Relaxed structures: PuRu3B2

In PuRu3B2, every Ru atom was replaced by Mn, Fe or Ir. Each began in the structure of PuRu3B2, and the atoms and the lattice relaxed within its symmetry.

PuRu3B2 (P6/mmm), spin-polarized, relaxed in PBEsol (our DFT code):
{"group": "P6/mmm", "cell": {"a": 5.488, "c": 2.924}, "sites": [["B", "2c", "1/3", "2/3", 0], ["Pu", "1a", 0, 0, 0], ["Ru", "3g", 0, 0.5, 0.5]]}

PuRu3B2 (P6/mmm), spin-polarized, relaxed in AM05 (VASP):
{"group": "P6/mmm", "cell": {"a": 5.47, "c": 2.918}, "sites": [["B", "2c", "1/3", "2/3", 0], ["Pu", "1a", 0, 0, 0], ["Ru", "3g", 0, 0.5, 0.5]]}

PuRu3B2 (P6/mmm), spin-polarized, relaxed in r2SCAN (our DFT code):
{"group": "P6/mmm", "cell": {"a": 5.54, "c": 2.949}, "sites": [["B", "2c", "1/3", "2/3", 0], ["Pu", "1a", 0, 0, 0], ["Ru", "3g", 0, 0.5, 0.5]]}

PuRu3B2 (P6/mmm), spin-polarized, relaxed in MS-PBEl (VASP):
{"group": "P6/mmm", "cell": {"a": 5.513, "c": 2.925}, "sites": [["B", "2c", "1/3", "2/3", 0], ["Pu", "1a", 0, 0, 0], ["Ru", "3g", 0, 0.5, 0.5]]}

PuRu3B2 (P6/mmm), spin-polarized, relaxed in HSE06 (our DFT code):
{"group": "P6/mmm", "cell": {"a": 5.489, "c": 2.973}, "sites": [["B", "2c", "1/3", "2/3", 0], ["Pu", "1a", 0, 0, 0], ["Ru", "3g", 0, 0.5, 0.5]]}

PuFe3B2 (P6/mmm), spin-polarized, relaxed in AM05 (VASP) (doubtful):
{"group": "P6/mmm", "cell": {"a": 5.08, "c": 2.681}, "sites": [["B", "2c", "1/3", "2/3", 0], ["Fe", "3g", 0, 0.5, 0.5], ["Pu", "1a", 0, 0, 0]]}

PuFe3B2 (P6/mmm), spin-polarized, relaxed in MS-PBEl (VASP) (doubtful):
{"group": "P6/mmm", "cell": {"a": 5.12, "c": 2.795}, "sites": [["B", "2c", "1/3", "2/3", 0], ["Fe", "3g", 0, 0.5, 0.5], ["Pu", "1a", 0, 0, 0]]}

PuIr3B2 (P6/mmm), spin-polarized, relaxed in MS-PBEl (VASP):
{"group": "P6/mmm", "cell": {"a": 5.625, "c": 2.892}, "sites": [["B", "2c", "1/3", "2/3", 0], ["Ir", "3g", 0, 0.5, 0.5], ["Pu", "1a", 0, 0, 0]]}
